Relaxed structures from a DFT study of interstitial N in GeO2 (P3121)

They can include metastable forms and reference structures, such as a clean host or a free molecule. Learned potentials proposed many of the starting structures, and made any amorphous part.

A periodic cell (Ge24NO48, charge -3), relaxed in r2SCAN:
73
Lattice="-4.9875 -8.6387 0 -9.9751 0 0 0 0 -11.3487" pbc="T T T"
Ge -13.412 -6.211 -11.263
Ge -8.872 -6.166 -11.338
Ge -10.968 -1.764 -11.263
O -9.788 -4.725 -10.882
O -6.641 -0.47 -10.835
O -1.621 -0.165 -10.834
N -2.938 -4.709 -10.171
O -5.88 -3.039 -9.993
O -13.679 -7.465 -9.938
O -8.752 -7.222 -9.914
O -11.22 -2.644 -9.79
Ge -4.708 -4.385 -9.684
Ge -11.081 -4.472 -9.597
Ge -7.674 -8.517 -9.452
Ge -7.683 -0.148 -9.433
O -5.91 -5.64 -9.095
O -8.736 -1.516 -9.055
O -11.114 -6.206 -9.027
O -3.764 -1.187 -8.966
O -9.874 -4.084 -8.127
O -6.712 -8.146 -8.016
O -11.687 -8.586 -7.949
O -4.367 -3.839 -7.945
Ge -8.971 -2.64 -7.709
Ge -5.958 -6.587 -7.65
Ge -3.788 -2.256 -7.557
Ge -11.021 -6.997 -7.505
O -7.318 -2.971 -7.076
O -4.375 -7.003 -6.993
O -9.366 -7.163 -6.892
O -2.187 -2.407 -6.855
O -6.865 -5.878 -6.282
O -9.579 -1.717 -6.302
O -4.799 -1.586 -6.279
O -11.843 -6.151 -6.167
Ge -6.426 -2.088 -5.844
Ge -8.498 -6.185 -5.713
Ge -13.517 -6.267 -5.635
Ge -1.188 -1.795 -5.56
O -9.21 -4.621 -5.277
O -7.098 -0.535 -5.337
O -4.171 -4.692 -5.182
O -1.498 -0.173 -4.948
O -6.304 -3.04 -4.34
O -13.736 -7.262 -4.188
O -8.534 -7.032 -4.168
O -11.261 -2.982 -4.237
Ge -10.189 -4.322 -3.83
Ge -5.138 -4.237 -3.761
Ge -7.849 -0.084 -3.817
Ge -7.466 -8.287 -3.539
O -11.166 -5.726 -3.418
O -8.862 -1.401 -3.253
O -3.539 -1.05 -3.289
O -6.026 -5.523 -3.008
O -11.563 -8.447 -2.634
O -3.946 -3.721 -2.573
O -9.183 -3.995 -2.411
O -6.6 -7.94 -2.092
Ge -11.017 -6.873 -2.061
Ge -3.4 -2.183 -1.954
Ge -8.553 -2.445 -1.847
O -9.408 -7.123 -1.413
Ge -5.86 -6.362 -1.397
O -6.846 -2.632 -1.442
O -1.755 -2.419 -1.382
O -4.266 -7.197 -1.258
O -11.797 -6.219 -0.672
O -4.332 -1.606 -0.582
O -7.29 -5.695 -0.524
O -9.28 -1.712 -0.432
O -4.939 -5.137 -0.16
Ge -5.961 -1.996 -0.029

A periodic cell (Ge24NO48, charge -1), relaxed in r2SCAN:
73
Lattice="-4.9875 -8.6387 0 -9.9751 0 0 0 0 -11.3487" pbc="T T T"
Ge -1.146 -1.799 -11.26
Ge -8.504 -6.255 -11.23
O -9.244 -4.671 -10.882
O -4.173 -4.637 -10.891
O -6.778 -0.409 -10.887
O -1.693 -0.224 -10.732
O -9.169 -7.631 -10.276
O -6.343 -3.056 -9.986
O -13.633 -7.231 -9.907
O -11.277 -2.935 -9.912
Ge -5.279 -4.387 -9.514
Ge -10.218 -4.272 -9.481
Ge -12.673 -8.618 -9.446
Ge -7.803 -8.397 -9.388
O -7.436 -6.298 -9.434
N -6.103 -5.972 -9.096
O -11.259 -5.594 -8.951
O -3.749 -1.257 -8.985
O -8.783 -1.25 -8.914
O -11.626 -8.273 -8.063
O -9.2 -3.916 -8.074
O -4.269 -3.936 -8.121
O -6.798 -8.379 -7.883
Ge -11.025 -6.688 -7.594
Ge -8.596 -2.355 -7.551
Ge -3.596 -2.369 -7.647
Ge -6.007 -6.845 -7.485
O -9.348 -6.921 -7.112
O -1.953 -2.68 -7.066
O -6.919 -2.588 -7.076
O -4.343 -7.085 -6.958
O -11.824 -6.03 -6.161
O -6.854 -6.014 -6.152
O -4.397 -1.711 -6.197
O -9.43 -1.715 -6.135
Ge -8.535 -6.245 -5.692
Ge -6.059 -1.927 -5.684
Ge -1.144 -1.941 -5.688
Ge -13.48 -6.279 -5.629
O -9.178 -4.682 -5.191
O -4.156 -4.696 -5.218
O -6.696 -0.375 -5.149
O -1.71 -0.367 -5.143
O -8.771 -7.319 -4.306
O -11.284 -3.005 -4.283
O -6.231 -3.014 -4.3
O -13.642 -7.262 -4.178
Ge -7.724 -8.623 -3.757
Ge -10.217 -4.319 -3.803
Ge -5.172 -4.334 -3.819
Ge -12.631 -8.624 -3.706
O -6.174 -5.698 -3.353
O -11.239 -5.658 -3.308
O -3.781 -1.317 -3.279
O -8.755 -1.263 -3.236
O -6.715 -8.254 -2.358
O -4.166 -3.956 -2.414
O -9.247 -3.9 -2.396
O -11.568 -8.266 -2.348
Ge -10.957 -6.67 -1.872
Ge -6.067 -6.683 -1.885
Ge -3.587 -2.381 -1.877
Ge -8.637 -2.352 -1.847
O -9.269 -6.748 -1.462
O -4.407 -6.975 -1.357
O -6.949 -2.613 -1.422
O -1.92 -2.515 -1.343
O -6.901 -5.872 -0.583
O -11.863 -5.989 -0.515
O -4.446 -1.732 -0.488
O -9.437 -1.654 -0.44
Ge -13.528 -6.222 -0.003
Ge -6.117 -1.962 -0.009

A periodic cell (Ge24NO48, charge +1), relaxed in r2SCAN:
73
Lattice="-4.9875 -8.6387 0 -9.9751 0 0 0 0 -11.3487" pbc="T T T"
O -9.337 -4.711 -10.92
O -4.138 -4.654 -10.932
O -1.725 -0.352 -10.886
O -6.785 -0.318 -10.902
O -8.822 -7.337 -10
O -6.195 -2.898 -9.974
O -13.789 -7.253 -9.915
O -11.293 -2.956 -9.93
Ge -12.746 -8.613 -9.465
Ge -10.267 -4.306 -9.471
Ge -5.032 -4.122 -9.534
Ge -2.775 -0.015 -9.516
O -7.427 -5.333 -9.035
O -3.769 -1.357 -8.974
O -8.789 -1.308 -8.965
O -11.308 -5.623 -8.948
N -6.282 -5.467 -8.738
O -11.7 -8.275 -8.083
O -6.719 -8.296 -8.116
O -9.212 -3.938 -8.089
O -4.11 -3.938 -8.057
Ge -11.077 -6.711 -7.578
Ge -8.577 -2.372 -7.571
Ge -3.523 -2.348 -7.527
Ge -6.058 -6.893 -7.33
O -9.393 -6.935 -7.108
O -6.897 -2.664 -7.112
O -1.855 -2.58 -7.053
O -4.364 -7.035 -6.982
O -4.41 -1.683 -6.165
O -6.942 -6.073 -6.065
O -11.862 -6.034 -6.145
O -9.354 -1.695 -6.138
Ge -6.088 -1.956 -5.7
Ge -13.508 -6.276 -5.591
Ge -8.655 -6.277 -5.646
Ge -11.024 -1.912 -5.627
O -9.249 -4.694 -5.182
O -4.25 -4.726 -5.181
O -6.751 -0.397 -5.223
O -1.69 -0.326 -5.186
O -8.847 -7.37 -4.282
O -6.281 -3.007 -4.297
O -13.736 -7.335 -4.208
O -11.264 -2.974 -4.243
Ge -10.249 -4.332 -3.767
Ge -5.254 -4.334 -3.772
Ge -7.729 -0.071 -3.789
Ge -2.745 -0.003 -3.788
O -11.31 -5.663 -3.315
O -6.308 -5.647 -3.26
O -8.792 -1.384 -3.305
O -3.745 -1.377 -3.348
O -11.683 -8.345 -2.403
O -6.751 -8.27 -2.37
O -9.222 -4.003 -2.37
O -4.241 -3.962 -2.376
Ge -11.089 -6.756 -1.944
Ge -6.117 -6.709 -1.863
Ge -8.603 -2.427 -1.891
Ge -3.592 -2.393 -1.915
O -9.403 -6.967 -1.481
O -4.443 -6.959 -1.383
O -1.933 -2.652 -1.392
O -6.925 -2.65 -1.405
O -11.871 -6.086 -0.507
O -9.405 -1.717 -0.488
O -4.425 -1.639 -0.542
O -6.941 -6.044 -0.435
Ge -8.656 -6.26 -0.059
Ge -6.104 -1.855 -0.066
Ge -13.543 -6.274 -0.023
Ge -11.082 -1.934 -0.011

A periodic cell (Ge24NO48, charge +3), relaxed in r2SCAN:
73
Lattice="-4.9875 -8.6387 0 -9.9751 0 0 0 0 -11.3487" pbc="T T T"
Ge -8.382 -6.1 -11.263
Ge -5.954 -1.999 -11.317
Ge -13.645 -6.543 -11.164
O -8.677 -4.376 -10.962
O -1.758 -0.292 -10.919
O -6.76 -0.508 -10.809
O -4.164 -4.927 -10.714
N -11.051 -6.001 -10.647
O -11.125 -3.001 -10.148
O -13.967 -7.746 -9.889
O -8.742 -7.191 -9.929
O -6.181 -3.056 -9.932
Ge -9.503 -3.489 -9.71
O -11.618 -6.015 -9.567
Ge -7.799 -8.626 -9.527
Ge -5.23 -4.434 -9.399
Ge -7.85 -0.383 -9.447
O -3.853 -1.347 -9.104
O -6.391 -5.655 -8.902
O -8.713 -1.915 -8.95
O -6.86 -8.334 -8.054
O -9.376 -4.172 -8.068
O -4.254 -3.983 -7.995
O -6.891 -0.098 -7.989
Ge -3.673 -2.361 -7.669
Ge -6.299 -6.757 -7.531
Ge -8.72 -2.769 -7.204
O -2.002 -2.51 -7.133
O -4.663 -7.002 -6.948
O -9.684 -7.227 -6.787
O -7.028 -2.896 -6.823
Ge -11.385 -7.644 -6.745
O -4.536 -1.588 -6.308
O -12.137 -6.156 -6.235
O -7.176 -6.023 -6.171
O -9.524 -1.615 -6.165
Ge -1.28 -1.708 -5.759
Ge -3.843 -6.156 -5.652
Ge -8.831 -6.15 -5.681
Ge -6.094 -1.988 -5.642
O -9.338 -4.476 -5.358
O -6.748 -0.259 -5.323
O -1.915 -0.133 -5.274
O -4.413 -4.57 -5.193
O -11.386 -2.732 -4.309
O -13.804 -7.192 -4.203
O -8.93 -7.109 -4.062
O -6.243 -2.788 -4.098
Ge -10.252 -3.983 -3.868
Ge -7.723 -8.508 -3.74
Ge -12.688 -8.448 -3.743
Ge -5.286 -4.226 -3.68
O -11.119 -5.455 -3.383
O -3.843 -1.15 -3.288
O -6.27 -5.595 -3.198
O -8.634 -1.169 -3.215
O -11.362 -8.136 -2.626
Ge -10.254 -6.782 -2.65
O -9.12 -3.783 -2.546
O -6.615 -8.229 -2.425
O -4.149 -3.892 -2.388
Ge -3.568 -2.297 -1.957
Ge -8.448 -2.303 -1.864
Ge -5.963 -6.693 -1.839
O -1.858 -2.5 -1.577
O -4.291 -7.046 -1.386
O -9.113 -6.821 -1.371
O -6.794 -2.625 -1.397
O -4.308 -1.676 -0.479
O -6.675 -6.071 -0.357
O -9.342 -1.715 -0.437
O -11.861 -6.308 -0.34
Ge -1.127 -1.82 -0.14

A periodic cell (Ge24NO48, charge +5), relaxed in r2SCAN:
73
Lattice="-4.9875 -8.6387 0 -9.9751 0 0 0 0 -11.3487" pbc="T T T"
Ge -3.739 -6.209 -11.293
O -9.854 -5.152 -11.288
Ge -6.098 -1.889 -11.315
Ge -1.16 -1.819 -11.314
N -11.081 -5.171 -11.238
O -4.269 -4.613 -10.865
O -6.772 -0.311 -10.901
O -1.868 -0.246 -10.911
O -8.798 -7.225 -9.959
O -13.745 -7.224 -9.888
O -6.351 -2.951 -9.919
O -11.554 -2.794 -9.879
Ge -12.715 -8.591 -9.464
Ge -7.763 -8.573 -9.407
Ge -5.287 -4.266 -9.427
O -6.283 -5.621 -8.923
O -8.799 -1.219 -8.893
O -3.897 -1.183 -8.884
O -11.49 -5.396 -8.694
Ge -11.002 -3.72 -8.515
O -6.672 -8.284 -8.064
O -11.611 -8.217 -8.137
O -4.159 -3.895 -8.11
O -9.329 -3.791 -8.026
Ge -6.053 -6.713 -7.551
Ge -3.699 -2.304 -7.55
Ge -11.126 -6.671 -7.478
Ge -8.493 -2.303 -7.538
O -1.909 -2.695 -7.16
O -9.426 -6.893 -7.062
O -4.362 -6.884 -7.085
O -6.834 -2.66 -7.104
O -6.87 -6.169 -6.069
O -9.367 -1.66 -6.124
O -4.38 -1.69 -6.063
O -11.88 -6.061 -5.997
Ge -8.569 -6.216 -5.695
Ge -11.022 -1.957 -5.663
Ge -6.093 -1.913 -5.673
Ge -3.635 -6.203 -5.627
O -6.886 -0.37 -5.361
O -1.858 -0.446 -5.295
O -4.233 -4.6 -5.196
O -9.094 -4.649 -5.126
O -13.86 -7.287 -4.25
O -11.287 -3.044 -4.311
O -8.878 -7.395 -4.229
O -6.305 -2.899 -4.229
Ge -7.856 -0.042 -3.905
Ge -5.248 -4.236 -3.789
Ge -2.661 -0.097 -3.778
Ge -10.135 -4.254 -3.749
O -6.286 -5.594 -3.356
O -11.016 -5.694 -3.206
O -8.905 -1.272 -3.229
O -3.811 -1.279 -3.188
Ge -10.272 -7.245 -2.929
O -11.546 -8.404 -2.714
O -6.554 -8.273 -2.491
O -4.228 -3.952 -2.368
O -9.193 -3.891 -2.308
Ge -5.98 -6.676 -2.015
Ge -3.61 -2.399 -1.814
Ge -8.61 -2.3 -1.819
O -9.261 -7.539 -1.522
O -4.321 -6.896 -1.432
O -1.917 -2.616 -1.353
O -6.915 -2.529 -1.398
O -6.935 -6.018 -0.63
O -11.751 -6.146 -0.378
O -9.425 -1.716 -0.352
O -4.4 -1.726 -0.389
Ge -8.487 -6.683 -0.229

A periodic cell (Ge24NO48, charge -2, atomic moments summing to 0.7 μB), relaxed in r2SCAN:
73
Lattice="-4.9875 -8.6387 0 -9.9751 0 0 0 0 -11.3487" pbc="T T T"
Ge -8.761 -6.228 -11.309
Ge -6.068 -2.015 -11.324
O -4.446 -4.945 -10.972
O -9.373 -4.619 -10.928
O -6.666 -0.425 -10.855
O -2.245 -0.233 -10.876
O -11.09 -2.47 -10.011
O -6.227 -3.035 -9.888
O -13.602 -7.195 -9.813
O -9.054 -7.193 -9.834
Ge -10.258 -3.945 -9.553
Ge -5.237 -4.449 -9.508
Ge -12.563 -8.534 -9.431
Ge -8.004 -8.54 -9.359
O -6.36 -5.644 -8.867
O -11.351 -5.222 -8.949
O -3.985 -1.26 -8.787
O -8.542 -1.222 -8.803
O -4.136 -4.048 -8.167
O -9.161 -3.82 -8.156
O -11.485 -8.057 -8.123
O -6.845 -8.252 -8.045
Ge -11.046 -6.411 -7.688
Ge -3.57 -2.487 -7.593
Ge -6.123 -6.737 -7.512
Ge -8.448 -2.369 -7.48
O -9.365 -6.631 -7.192
O -1.86 -2.667 -7.174
O -4.443 -6.986 -7.071
O -6.854 -2.843 -6.903
O -11.917 -5.982 -6.195
O -6.879 -6.067 -6.059
O -4.284 -2.015 -6.053
O -9.391 -1.709 -6.126
Ge -8.592 -6.16 -5.687
Ge -11.084 -1.985 -5.721
Ge -13.547 -6.382 -5.648
Ge -5.933 -2.257 -5.49
O -1.836 -0.438 -5.298
O -6.583 -0.643 -5.175
O -9.227 -4.618 -5.14
O -4.24 -4.944 -4.928
O -13.726 -7.652 -4.444
O -8.937 -7.36 -4.445
O -11.322 -3.027 -4.308
O -6.095 -3.208 -4.053
Ge -2.862 -0.002 -3.919
Ge -10.298 -4.353 -3.752
Ge -7.661 -0.251 -3.845
Ge -5.112 -4.606 -3.393
O -11.322 -5.722 -3.321
O -8.68 -1.581 -3.304
O -3.91 -1.257 -3.281
O -6.547 -5.605 -3.101
O -6.82 -8.28 -2.57
O -11.731 -8.395 -2.428
O -9.311 -4.072 -2.325
O -3.894 -3.849 -2.344
O -4.424 -6.278 -1.979
Ge -11.204 -6.795 -1.903
Ge -3.465 -2.23 -1.855
Ge -6.162 -6.832 -1.781
Ge -8.505 -2.581 -1.848
O -9.54 -6.98 -1.364
O -6.821 -2.809 -1.368
O -1.754 -2.195 -1.417
N -5.205 -8.023 -0.507
O -12.115 -6.296 -0.505
O -7.101 -6.021 -0.454
O -9.176 -1.848 -0.416
O -4.401 -1.736 -0.437
Ge -3.89 -6.575 -0.177
Ge -0.896 -1.292 -0.1

A periodic cell (Ge24NO48, atomic moments summing to 0.8 μB), relaxed in r2SCAN:
73
Lattice="-4.9875 -8.6387 0 -9.9751 0 0 0 0 -11.3487" pbc="T T T"
Ge -8.603 -6.227 -11.305
Ge -1.12 -1.922 -11.343
O -9.374 -4.688 -10.917
O -4.12 -4.636 -10.926
O -6.774 -0.337 -10.893
O -1.719 -0.344 -10.845
O -8.948 -7.475 -10.089
O -13.766 -7.258 -9.931
O -11.317 -2.958 -9.93
O -6.184 -2.925 -9.949
Ge -12.734 -8.613 -9.463
Ge -10.276 -4.294 -9.452
Ge -5.096 -4.234 -9.514
Ge -2.802 -0.014 -9.485
O -7.471 -5.47 -9.206
O -11.298 -5.638 -8.956
O -3.786 -1.376 -8.972
O -8.778 -1.311 -8.969
N -6.246 -5.584 -8.892
O -11.703 -8.274 -8.07
O -6.797 -8.292 -8.061
O -4.11 -3.976 -8.072
O -9.319 -3.898 -8.022
Ge -11.081 -6.705 -7.57
Ge -8.596 -2.366 -7.563
Ge -6.064 -6.806 -7.472
Ge -3.547 -2.39 -7.547
O -9.406 -6.94 -7.09
O -6.921 -2.65 -7.093
O -4.391 -7.059 -7.006
O -1.879 -2.594 -7.047
O -11.891 -6.025 -6.153
O -4.414 -1.725 -6.164
O -6.906 -6.09 -6.096
O -9.371 -1.659 -6.139
Ge -8.603 -6.274 -5.666
Ge -6.093 -1.959 -5.691
Ge -13.548 -6.287 -5.633
Ge -11.041 -1.905 -5.641
O -9.203 -4.693 -5.182
O -4.263 -4.73 -5.189
O -6.719 -0.389 -5.2
O -1.708 -0.338 -5.163
O -8.828 -7.349 -4.282
O -11.241 -2.977 -4.255
O -6.29 -3.011 -4.285
O -13.714 -7.313 -4.213
Ge -10.212 -4.322 -3.779
Ge -5.258 -4.343 -3.778
Ge -7.687 -0.023 -3.768
Ge -2.755 0.001 -3.776
O -6.307 -5.656 -3.258
O -11.266 -5.646 -3.301
O -3.764 -1.368 -3.331
O -8.756 -1.326 -3.27
O -11.618 -8.302 -2.399
O -6.752 -8.277 -2.36
O -9.192 -3.961 -2.387
O -4.236 -3.964 -2.388
Ge -11.021 -6.716 -1.912
Ge -6.122 -6.714 -1.854
Ge -8.587 -2.395 -1.875
Ge -3.596 -2.397 -1.907
O -9.337 -6.86 -1.451
O -4.44 -6.96 -1.389
O -6.914 -2.635 -1.381
O -1.93 -2.631 -1.395
O -11.874 -6.069 -0.51
O -9.417 -1.705 -0.478
O -4.416 -1.645 -0.533
O -6.909 -6.029 -0.427
Ge -13.546 -6.254 -0.027
Ge -6.082 -1.88 -0.021

A periodic cell (Ge24NO48, charge +2, atomic moments summing to 0.8 μB), relaxed in r2SCAN:
73
Lattice="-4.9875 -8.6387 0 -9.9751 0 0 0 0 -11.3487" pbc="T T T"
O -4.022 -4.593 -10.983
O -1.714 -0.387 -10.867
O -6.764 -0.278 -10.918
O -9.196 -4.752 -10.841
O -6.188 -2.893 -10.065
O -11.264 -3.004 -9.958
O -8.761 -7.374 -9.943
O -13.78 -7.229 -9.947
Ge -4.888 -3.955 -9.637
Ge -12.778 -8.617 -9.504
Ge -10.244 -4.35 -9.474
Ge -2.767 -0.104 -9.493
O -11.322 -5.655 -9.003
O -3.772 -1.482 -9.017
O -8.802 -1.342 -9.047
O -7.268 -5.421 -8.915
N -6.135 -5.503 -8.845
O -6.726 -8.502 -8.062
O -11.797 -8.29 -8.075
O -9.253 -3.943 -8.055
O -4.197 -3.954 -8.037
Ge -11.191 -6.713 -7.599
Ge -8.593 -2.366 -7.627
Ge -3.59 -2.372 -7.488
O -9.526 -6.945 -7.075
O -6.926 -2.616 -7.118
O -1.942 -2.684 -6.989
O -4.542 -7.189 -6.832
Ge -6.213 -7.637 -6.654
O -12.015 -5.964 -6.229
O -9.423 -1.621 -6.236
O -4.453 -1.606 -6.174
O -7.05 -6.188 -6.141
Ge -8.763 -6.223 -5.671
Ge -6.141 -1.876 -5.711
Ge -3.64 -6.262 -5.59
Ge -11.022 -2.004 -5.649
O -1.657 -0.272 -5.282
O -4.336 -4.692 -5.22
O -9.291 -4.626 -5.186
O -6.804 -0.317 -5.24
O -8.876 -7.33 -4.29
O -6.305 -2.916 -4.296
O -11.249 -2.911 -4.181
O -13.761 -7.265 -4.147
Ge -7.734 -8.536 -3.755
Ge -5.283 -4.254 -3.789
Ge -7.746 -0.009 -3.774
Ge -10.247 -4.304 -3.722
O -3.643 -1.342 -3.391
O -11.26 -5.676 -3.318
O -8.805 -1.342 -3.328
O -6.322 -5.572 -3.242
O -6.622 -8.211 -2.452
O -11.656 -8.336 -2.406
O -4.219 -3.901 -2.43
O -9.209 -3.976 -2.346
Ge -11.031 -6.761 -1.936
Ge -6.044 -6.639 -1.863
Ge -8.587 -2.385 -1.918
Ge -3.548 -2.357 -1.938
O -9.343 -6.998 -1.467
O -6.897 -2.596 -1.475
O -4.364 -6.875 -1.416
O -1.9 -2.639 -1.405
O -4.401 -1.599 -0.578
O -11.786 -6.066 -0.501
O -9.372 -1.696 -0.496
O -6.883 -6.088 -0.404
Ge -6.095 -1.796 -0.136
Ge -8.597 -6.321 -0.023
Ge -13.462 -6.246 -0.029
Ge -11.04 -1.952 -0.01

A periodic cell (Ge24NO48, charge +4, atomic moments summing to 0.8 μB), relaxed in r2SCAN:
73
Lattice="-4.9875 -8.6387 0 -9.9751 0 0 0 0 -11.3487" pbc="T T T"
Ge -8.247 -6.141 -11.306
Ge -5.968 -1.961 -11.333
Ge -4.008 -6.596 -11.099
O -8.724 -4.465 -11.028
O -1.727 -0.349 -10.895
O -6.81 -0.49 -10.816
O -4.148 -4.932 -10.632
N -11.313 -5.957 -10.373
O -11.083 -3.098 -10.157
O -8.719 -7.205 -9.991
O -6.232 -3.054 -9.97
O -13.989 -7.744 -9.778
Ge -9.412 -3.481 -9.754
Ge -2.817 -0.015 -9.537
Ge -5.264 -4.378 -9.356
Ge -7.865 -0.428 -9.421
O -11.648 -5.883 -9.227
O -3.883 -1.349 -9.102
O -6.353 -5.7 -8.96
O -8.713 -1.952 -8.931
O -6.868 -8.338 -8.067
O -9.293 -4.248 -8.137
O -4.297 -3.949 -7.959
O -6.865 -0.054 -8.018
Ge -6.287 -6.769 -7.551
Ge -3.69 -2.33 -7.643
O -2.011 -2.516 -7.159
Ge -8.73 -2.917 -7.124
O -4.663 -6.996 -6.928
O -7.009 -2.882 -6.855
O -9.704 -7.226 -6.8
Ge -11.406 -7.646 -6.714
O -4.541 -1.553 -6.281
O -12.146 -6.146 -6.227
O -7.174 -5.992 -6.224
O -9.508 -1.665 -6.181
Ge -1.268 -1.717 -5.796
Ge -8.824 -6.14 -5.738
Ge -6.11 -1.972 -5.651
Ge -3.847 -6.133 -5.637
O -9.304 -4.432 -5.441
O -6.769 -0.245 -5.317
O -1.907 -0.136 -5.329
O -4.394 -4.531 -5.196
O -11.386 -2.721 -4.333
O -13.799 -7.141 -4.166
O -8.872 -7.106 -4.111
O -6.282 -2.769 -4.107
Ge -10.22 -3.948 -3.922
Ge -7.713 -8.553 -3.795
Ge -12.666 -8.391 -3.718
Ge -5.286 -4.181 -3.701
O -11.035 -5.454 -3.464
O -6.266 -5.581 -3.267
O -3.853 -1.155 -3.301
O -8.637 -1.086 -3.17
Ge -10.156 -6.773 -2.729
O -11.32 -8.081 -2.625
O -9.073 -3.754 -2.616
O -6.602 -8.257 -2.481
O -4.198 -3.872 -2.364
Ge -5.913 -6.725 -1.982
Ge -8.44 -2.284 -1.882
Ge -3.579 -2.284 -1.95
O -1.872 -2.517 -1.578
O -4.247 -7.069 -1.414
O -9.087 -6.791 -1.386
O -6.786 -2.606 -1.412
O -4.314 -1.644 -0.472
O -6.531 -6.165 -0.406
O -9.338 -1.792 -0.415
Ge -1.131 -1.891 -0.123
O -11.959 -6.29 -0.042

A periodic cell (Ge24NO48, charge +5), relaxed in r2SCAN:
73
Lattice="-4.9875 -8.6387 0 -9.9751 0 0 0 0 -11.3487" pbc="T T T"
Ge -8.33 -6.178 -11.321
Ge -5.896 -1.98 -11.311
O -8.78 -4.515 -10.997
O -1.479 -0.173 -10.754
Ge -5.07 -7.074 -10.75
N -12.381 -5.489 -10.742
O -4.172 -5.347 -10.694
O -6.747 -0.552 -10.734
O -11.065 -2.976 -10.165
O -6.108 -3.232 -10.057
O -8.717 -7.254 -9.989
Ge -9.459 -3.546 -9.699
O -11.941 -5.638 -9.649
O -14.073 -7.904 -9.541
Ge -2.829 -0.046 -9.504
Ge -5.1 -4.473 -9.389
Ge -7.859 -0.509 -9.386
O -6.004 -6.04 -9.116
O -3.789 -1.47 -9.148
O -8.61 -2.098 -8.918
O -9.367 -4.311 -8.087
O -6.91 -8.415 -8.013
O -4.194 -4.037 -7.978
O -6.861 -0.124 -7.981
Ge -3.65 -2.383 -7.621
Ge -6.234 -6.895 -7.493
Ge -8.723 -2.988 -7.082
O -1.99 -2.571 -7.108
O -9.737 -7.21 -6.848
O -6.997 -2.946 -6.817
Ge -11.438 -7.65 -6.729
O -4.681 -7.083 -6.738
O -7.223 -5.9 -6.427
O -4.549 -1.578 -6.323
O -12.163 -6.167 -6.168
O -9.482 -1.652 -6.231
Ge -8.847 -6.095 -5.835
Ge -1.224 -1.701 -5.797
Ge -6.115 -1.972 -5.655
Ge -3.838 -6.131 -5.52
O -9.265 -4.382 -5.457
O -1.886 -0.107 -5.386
O -6.764 -0.24 -5.309
O -4.374 -4.509 -5.159
O -11.313 -2.649 -4.296
O -8.846 -7.04 -4.19
O -6.234 -2.722 -4.078
O -13.775 -7.093 -4.004
Ge -7.713 -8.498 -3.869
Ge -10.16 -3.895 -3.908
Ge -12.621 -8.392 -3.699
Ge -5.2 -4.091 -3.64
O -10.996 -5.396 -3.477
O -3.845 -1.086 -3.326
O -6.161 -5.498 -3.159
O -8.585 -1.099 -3.177
Ge -10.122 -6.74 -2.789
O -6.613 -8.212 -2.551
O -11.267 -8.052 -2.632
O -9.018 -3.745 -2.59
O -4.071 -3.771 -2.342
Ge -5.765 -6.777 -2.048
Ge -8.345 -2.277 -1.882
Ge -3.511 -2.156 -1.945
O -1.795 -2.302 -1.559
O -9.038 -6.807 -1.449
O -6.696 -2.615 -1.406
O -4.427 -7.391 -1.065
O -12.07 -5.391 -0.524
O -6.551 -6.271 -0.375
O -9.207 -1.748 -0.402
O -4.249 -1.572 -0.441
Ge -10.955 -1.768 -0.121

A periodic cell (Ge24NO48, charge +3), relaxed in HSE06:
73
Lattice="-4.9875 -8.6387 0 -9.9751 0 0 0 0 -11.3487" pbc="T T T"
Ge -8.406 -6.101 -11.274
Ge -5.99 -2.029 -11.339
Ge -13.673 -6.544 -11.158
O -8.712 -4.415 -10.904
O -1.748 -0.314 -10.893
O -6.739 -0.549 -10.792
O -4.182 -4.968 -10.665
N -11.103 -6.042 -10.638
O -11.071 -2.966 -10.165
O -8.701 -7.198 -9.965
O -6.167 -3.094 -9.984
O -13.94 -7.759 -9.916
Ge -9.5 -3.49 -9.696
O -11.601 -6.03 -9.573
Ge -7.77 -8.604 -9.529
Ge -7.825 -0.355 -9.475
Ge -5.22 -4.418 -9.386
O -3.808 -1.299 -9.077
O -8.685 -1.887 -8.993
O -6.355 -5.609 -8.838
O -6.845 -8.274 -8.086
O -9.38 -4.077 -8.048
O -4.249 -3.909 -8.033
O -6.932 -0.047 -8.008
Ge -3.665 -2.322 -7.677
Ge -6.303 -6.735 -7.517
Ge -8.714 -2.665 -7.263
O -2.036 -2.476 -7.1
O -4.705 -6.982 -6.897
O -7.069 -2.833 -6.82
Ge -11.397 -7.671 -6.735
O -9.719 -7.264 -6.731
O -4.566 -1.604 -6.339
O -12.165 -6.218 -6.236
O -7.22 -6.088 -6.17
O -9.558 -1.618 -6.192
Ge -8.846 -6.2 -5.667
Ge -6.087 -2.004 -5.662
Ge -1.278 -1.753 -5.734
Ge -3.834 -6.196 -5.633
O -9.356 -4.578 -5.305
O -6.751 -0.289 -5.347
O -4.364 -4.624 -5.165
O -1.911 -0.208 -5.222
O -11.337 -2.791 -4.327
O -13.762 -7.222 -4.205
O -8.902 -7.149 -4.05
O -6.178 -2.813 -4.149
Ge -10.244 -4.04 -3.866
Ge -12.656 -8.457 -3.763
Ge -7.701 -8.533 -3.719
Ge -5.227 -4.218 -3.695
O -11.089 -5.483 -3.347
O -6.214 -5.544 -3.183
O -8.566 -1.173 -3.245
O -3.797 -1.147 -3.241
O -11.321 -8.153 -2.696
Ge -10.23 -6.815 -2.675
O -9.145 -3.746 -2.564
O -6.636 -8.151 -2.431
O -4.13 -3.847 -2.413
Ge -8.469 -2.291 -1.901
Ge -3.57 -2.287 -1.927
Ge -5.98 -6.643 -1.847
O -1.889 -2.458 -1.53
O -4.345 -7.001 -1.354
O -9.184 -6.773 -1.351
O -6.851 -2.615 -1.39
O -9.367 -1.679 -0.518
O -4.369 -1.703 -0.499
O -6.736 -6.044 -0.404
O -11.912 -6.344 -0.294
Ge -1.107 -1.801 -0.14
